Crystal record: YbYAg2Cu8 (P-4m2)

YbYAg2Cu8 was derived from YbAgCu4 (F-43m) by making a 1 + 1 superlattice of Yb and Y (001) planes.

How was it computed?
PBEsol: plane-wave DFT (our DFT code), gave the structure
HSE06: hybrid DFT (our DFT code), relaxed for itself
PET-OMat-S: machine-learned potential, relaxed for itself

Computing times, on virtual CPUs of a shared AMD EPYC server
Method | k-points | One run
PBEsol (our DFT code) | 6×6×5 | 2.4 min on 1 CPU
r2SCAN (VASP) | 6×6×5 | not given
TM (VASP) | 6×6×5 | not given
HSE06 (our DFT code) | 6×6×5 | 2 min on 16 CPUs
PET-OMat-S | n/a | under 1 s on 1 CPU
One run is the wall time to compute the 12-atom cell from scratch, at fixed geometry with those k-points, plus any analysis of its bands, orbitals and charges, which differs between methods.

HSE06 tends to make a metal's bands too wide and its moments too large, so a GGA is often nearer to measurement. The density of states is a broadened average over interpolated bands, and can be 20% or more from the value at the Fermi level itself.

What does the calculation predict?
Property | PBEsol | HSE06 | PET-OMat-S
Formation energy (eV/atom) | −0.208 | −0.165 | −0.232
Volume per atom (Å³) | 14.43 | 15.54 | 14.99
Bulk modulus (GPa) | 122 | n/a | 101
Density of states within 0.4 eV of E_F (states/eV per atom) | 1.30 | 0.43 | n/a

It has no band gap in PBEsol. It has none in HSE06 either. In VASP, PBEsol gives a density of states within 0.4 eV of E_F of 0.48 states/eV per atom.

What is known of its stability?
At 0 K, PBEsol finds no imaginary vibration at the zone centre.

Where are the atoms?
The crystal is tetragonal (P-4m2). Its primitive cell in JSON:
{"lattice_angstrom": [[4.9575, 0.0, 0.0], [0.0, 4.9575, 0.0], [0.0, 0.0, 7.0437]], "species": ["Cu", "Cu", "Cu", "Cu", "Cu", "Cu", "Cu", "Cu", "Ag", "Ag", "Y", "Yb"], "fractional": [[0.2524, 0.5, 0.1247], [0.7512, 0.0, 0.6236], [0.7476, 0.5, 0.1247], [0.2488, 0.0, 0.6236], [0.0, 0.7512, 0.3764], [0.5, 0.2524, 0.8753], [0.0, 0.2488, 0.3764], [0.5, 0.7476, 0.8753], [0.5, 0.0, 0.2508], [0.0, 0.5, 0.7492], [0.0, 0.0, 0.0], [0.5, 0.5, 0.5]]}